Crystal record: Sn2GeSiO8 (P-1)

Sn2GeSiO8 was modelled from Ge3SiO8 (C2/m; itself made from GeO2 by substitution) by replacing 66.7% of the Ge by Sn in an ordered pattern.

We optimised the atoms and lattice with plane-wave PBEsol, keeping the symmetry. We then ran the hybrid HSE03 on the result. For comparison we relaxed it with the machine-learned potential SevenNet-l3i5+D3(BJ).

Computing times, on virtual CPUs of a shared Intel Xeon (Granite Rapids) server
Method | k-points | One run
PBEsol | 5×5×6 | 96 s on 1 CPU
r2SCAN+D3(BJ) | 5×5×6 | 55 s on 1 CPU
HSE03 | 3×3×3 | 3.7 min on 1 CPU
SevenNet-l3i5+D3(BJ) | n/a | 1.2 s on 1 CPU
One run is the wall time to compute the 12-atom cell from scratch, at fixed geometry with those k-points, plus any analysis of its bands, orbitals and charges, which differs between methods.

The crystal is triclinic (P-1). Its primitive cell in fractional coordinates:
a, b, c = 5.384, 5.371, 4.596 Å; α, β, γ = 90.1°, 90.15°, 68.11°
O 0.3793 0.819 0.6657
O 0.6688 0.6364 0.2183
O 0.1845 0.6273 0.2993
O 0.3312 0.3636 0.7817
O 0.8155 0.3727 0.7007
O 0.1248 0.1599 0.1596
O 0.6207 0.181 0.3343
O 0.8752 0.8401 0.8404
Si 0.5 0.5 0.5
Ge 0 0.5 0
Sn 0 0 0.5
Sn 0.5 0 0

Property | PBEsol | HSE03 | SevenNet-l3i5+D3(BJ)
Band gap (eV) | 1.56 | 3.18 | n/a
Formation energy (eV/atom) | −1.938 | n/a | −1.922
Volume per atom (Å³) | 10.28 | n/a | 10.42
Bulk modulus (GPa) | 213 | n/a | 202
Harmonic-mean electron mass (m_e) | 0.238 | n/a | n/a

In PBEsol the gap is direct; the valence edge is mainly O p; the conduction edge is mainly Sn s and O s.

At 0 K, PBEsol finds no imaginary vibration at the zone centre. Its PBEsol energy of mixing from Ge3SiO8 and Sn3SiO8 in the C2/m structure is +12 meV/atom.